Trigonal BaLa2Co from first principles

The starting structure is a calculated one from the Alexandria database (agm005688398).

Our DFT code relaxed the cell in r2SCAN, with our DFT code's soft PAW datasets, plane waves to 500 eV, Gaussian smearing of 0.1 eV. That geometry also served for the hybrid HSE06 (our DFT code). A copy was also relaxed with PBEsol (our DFT code) and the machine-learned potential MACE-MPA-0.

Computing times, on virtual CPUs of a shared AMD EPYC server
Method | k-points | One run
r2SCAN (our DFT code) | 10×10×4 | 47 s on 1 CPU
r2SCAN (VASP) | 10×10×4 | not given
PBEsol (our DFT code) | 10×10×4 | 29 s on 1 CPU
mBEEF (VASP) | 10×10×4 | not given
r2SCAN (our DFT code, second run) | 10×10×4 | 75 s on 1 CPU
HSE06 (our DFT code) | 10×10×4 | 43 s on 6 CPUs
MACE-MPA-0 | n/a | under 1 s on 1 CPU
One run is the wall time to compute the 4-atom cell from scratch, at fixed geometry with those k-points, plus any analysis of its bands, orbitals and charges, which differs between methods.

The properties listed below are for a state with no moment on Co. The Fermi velocity is from interpolated bands, which at times puts it 10 to 20% too low. HSE06 tends to make a metal's bands too wide and its moments too large, so a GGA is often nearer to measurement. The density of states is a broadened average over interpolated bands, and can be 20% or more from the value at the Fermi level itself.

The crystal is trigonal (P-3m1). Its primitive cell in fractional coordinates:
a, b, c = 4.14, 4.14, 9.964 Å; α, β, γ = 90°, 90°, 120°
Co 0 0 0.5
Ba 0 0 0
La 0.3333 0.6667 0.357
La 0.6667 0.3333 0.643

Formation energy (eV/atom): r2SCAN gives 0.037, PBEsol gives −0.039, MACE-MPA-0 gives −0.071
Volume per atom (Å³): r2SCAN gives 36.97, PBEsol gives 34.35, MACE-MPA-0 gives 36.80
Bulk modulus (GPa): PBEsol gives 22, MACE-MPA-0 gives 20
Density of states at E_F (states/eV per atom): r2SCAN gives 1.01, HSE06 gives 0.89, PBEsol gives 1.05
Shear modulus (GPa): PBEsol gives 10, MACE-MPA-0 gives 5
Debye temperature from elasticity (K): PBEsol gives 134, MACE-MPA-0 gives 94
Highest phonon at Γ (cm⁻¹): PBEsol gives 152, MACE-MPA-0 gives 139
Mean Fermi velocity (10⁵ m/s): r2SCAN gives 2.6, HSE06 gives 3.1, PBEsol gives 2.6

It has no band gap in r2SCAN. It has none in HSE06 either.

At 0 K, PBEsol finds no imaginary vibration at the zone centre. In r2SCAN it is unstable against its elements.